Crystal record: ScNiCoIn (F-43m)

This crystal was derived from ScIrCoIn (F-43m) by replacing Ir by Ni.

How was it computed?
Our DFT code relaxed the cell in r2SCAN, with our DFT code's soft PAW datasets, plane waves to 500 eV, Gaussian smearing of 0.1 eV. A copy was also relaxed with the hybrid HSE06 (our DFT code) and PBEsol (our DFT code).

Computing times, on virtual CPUs of a shared AMD EPYC server
Method | k-points | One run
r2SCAN (our DFT code) | 11×11×11 | 54 s on 1 CPU
PBEsol (our DFT code) | 11×11×11 | 36 s on 1 CPU
HSE06 (our DFT code) | 9×9×9 | 1.7 min on 8 CPUs
RPA@PBEsol (VASP) | n/a | not given
PBEsol+DMFT (w2dynamics) | 16×16×16 | not given
One run is the wall time to compute the 4-atom cell from scratch, at fixed geometry with those k-points, plus any analysis of its bands, orbitals and charges, which differs between methods. The RPA's time for a cell covers about twenty starts of its program, on the primitive cell and several k-meshes, which count as one run. DMFT's k-points and times are for primitive cells, which can have fewer atoms, and one run covers its bands and all the iterations of its loop.

r2SCAN tends to overstate a metal's moments. HSE06 tends to make a metal's bands too wide and its moments too large, so a GGA is often nearer to measurement. Bulk ScNiCoIn was computed with parallel spins. At its relaxed geometry under PBEsol, one antiparallel start ends within 15 meV per magnetic atom, so the true order is left open. That test may not hold for r2SCAN, which finds much larger moments.

Where are the atoms?
data_ScNiCoIn
_symmetry_space_group_name_H-M 'F-43m'
_symmetry_Int_Tables_number 216
_cell_length_a 6.245
_cell_length_b 6.245
_cell_length_c 6.245
_cell_angle_alpha 90
_cell_angle_beta 90
_cell_angle_gamma 90
loop_
_atom_site_label
_atom_site_fract_x
_atom_site_fract_y
_atom_site_fract_z
Sc1 0 0 0
Co1 0.25 0.25 0.25
In1 0 0 0.5
Ni1 0.25 0.25 0.75

What does the calculation predict?
Property | Method and value
Formation energy (eV/atom) | r2SCAN gives −0.380, HSE06 gives −0.518, PBEsol gives −0.355
Spin moment per atom (μB) | r2SCAN gives 0.29, HSE06 gives 0.33, PBEsol gives 0.21
Volume per atom (Å³) | r2SCAN gives 15.23, HSE06 gives 15.64, PBEsol gives 14.63
Bulk modulus (GPa) | HSE06 gives 111, PBEsol gives 134

It has no band gap in r2SCAN, and the states at the Fermi level are mainly Sc d, In p and Co d. It has none in HSE06 either. LDA in the program VASP disagrees on the spin moment per atom, giving 0.00 μB. rSCAN in the program GPAW has no result, as it didn't converge within the allowed steps. Dynamical mean-field theory (PBEsol+DMFT in w2dynamics; U = 7.3 eV and J = 0.88 eV on Co d; U = 8.5 eV and J = 0.93 eV on Ni d) describes the paramagnet at 600 K. Such results depend on U and J. The paramagnet is a metal whose quasiparticles are damped, so its mass enhancement is rough. It has a mass enhancement of 2.0 and no large unscreened d moment.

What is known of its stability?
At 0 K, r2SCAN finds no imaginary vibration at the zone centre. The RPA's numerical error is about 5 meV per atom in a crystal with a clear gap and 15 in one without (40 in a magnetic metal), or at times three times that, so it doesn't resolve smaller differences. Its formation energies count from magnetic elements whose own energies can be 0.1 to 0.2 eV per atom off. In RPA@PBEsol (VASP), at the r2SCAN geometry and so with some strain energy, this crystal's formation energy from the elements is −0.339 eV/atom.